Computed properties of Rh2NiInB (P4/mmm)

The starting structure is a calculated one from the Open Quantum Materials Database.

How was it computed?
We optimised the atoms and lattice with plane-wave r2SCAN in our DFT code, keeping the symmetry. For comparison we relaxed it with PBEsol (our DFT code).

Computing times, on virtual CPUs of a shared AMD EPYC server
Method | k-points | One run
r2SCAN (our DFT code) | 9×9×9 | 33 s on 1 CPU
PBEsol (our DFT code) | 9×9×9 | 25 s on 1 CPU
r2SCAN+rVV10 (our DFT code) | 9×9×9 | 18 s on 1 CPU
OFR2 (VASP) | 9×9×9 | not given
HSE06 (our DFT code) | 7×7×7 | 44 s on 2 CPUs
One run is the wall time to compute the 5-atom cell from scratch, at fixed geometry with those k-points, plus any analysis of its bands, orbitals and charges, which differs between methods.

The properties listed below are for a state with no moment on Ni. The plasma energy is the unscreened one, from the bands' slopes on the Fermi surface, which was sampled on a fine grid of its own, and not on the k-mesh. It is not the plasmon's energy, which is shifted by transitions between bands. Among metals that have been measured, Drude fits to optical data mostly come within 10% of such values for simple and noble metals. They are up to about 40% lower for transition metals and their compounds, and lower still for strongly correlated ones. The mean over directions is a root mean square. The product ρλ of resistivity and mean free path follows from the Fermi surface alone, which was sampled on a fine grid of its own, and not on the k-mesh. It assumes one mean free path λ for all electrons, and gives neither ρ nor λ by itself. The smaller it is, the less resistivity a thin film's or wire's surfaces add. As a guide to real films it is rough: among metals that have been measured, fits to resistivity against thickness match it for some, and are larger for most, at times tenfold. The mean over directions is a harmonic one.

Where are the atoms?
The crystal is tetragonal (P4/mmm). Its primitive cell in extended XYZ format, in Å:
5
Lattice="4.1087 0 0 0 4.1087 0 0 0 3.8868" pbc="T T T"
B 0 0 1.943
Ni 0 0 0
Rh 0 2.054 1.943
Rh 2.054 0 1.943
In 2.054 2.054 0

What does the calculation predict?
Property | r2SCAN | PBEsol
Formation energy (eV/atom) | −0.403 | −0.378
Volume per atom (Å³) | 13.12 | 12.96
Drude plasma energy (mean over directions), in eV | 1.72 | 1.67
Resistivity times mean free path, ρλ (mean over directions), in 10⁻¹⁶ Ω m² | 65.2 | 65.9

It has no band gap in r2SCAN, and the states at the Fermi level are mainly Rh d and Ni d. It has none in HSE06 either.

What is known of its stability?
At 0 K, PBEsol finds no imaginary vibration in a supercell of 180 atoms.